Crystal record: GeMoO5 (Pm)

This crystal was derived from SnMoO5 (Pm; itself made from Ta2O5 by substitution) by replacing Sn by Ge.

How was it computed?
The geometry is from PBEsol (420 eV cutoff) under symmetry constraints. Single-point runs followed with r2SCAN. Values from the machine-learned potential MACE-MPA-0 follow a separate relaxation.

Computing times, on virtual CPUs of a shared Intel Xeon (Granite Rapids) server
Method | k-points | One run
PBEsol | 9×9×5 | 2.3 min on 1 CPU
r2SCAN | 9×9×5 | 4 min on 1 CPU
MACE-MPA-0 | n/a | under 1 s on 1 CPU
One run is the wall time to compute the 7-atom cell from scratch, at fixed geometry with those k-points, plus any analysis of its bands, orbitals and charges, which differs between methods.

An atom moved by 0.8 Å as the cell relaxed, so its bonds may not be those that it was built with. A machine-learned potential finds that this structure, once disturbed, distorts and gains at least 89 meV per atom.

Where are the atoms?
The crystal is monoclinic (Pm). Its primitive cell in JSON:
{"lattice_angstrom": [[3.7743, 0.0, -0.0669], [0.0, 3.6306, 0.0], [-1.8842, 0.0, 6.2958]], "species": ["O", "O", "O", "O", "O", "Mo", "Ge"], "fractional": [[0.584, 0.5, 0.7992], [0.359, 0.5, 0.2072], [0.1672, 0.0, 0.858], [0.815, 0.0, 0.1203], [0.5348, 0.0, 0.5096], [0.6709, 0.0, 0.7956], [0.3692, 0.0, 0.2102]]}

Ge has 6 O at 1.82 to 2.21 Å; Mo has 6 O at 1.79 to 2.06 Å.

What does the calculation predict?
Property | Method and value
Band gap (eV) | PBEsol gives 0.33, r2SCAN gives 0.53
Formation energy (eV/atom) | PBEsol gives −1.636
Volume per atom (Å³) | PBEsol gives 12.26, MACE-MPA-0 gives 12.87

In PBEsol the gap is indirect; the valence edge is mainly O p; the conduction edge is mainly Mo d.

What is known of its stability?
At 0 K, MACE-MPA-0 finds it unstable, with imaginary vibration at the zone centre (down to 34i cm⁻¹).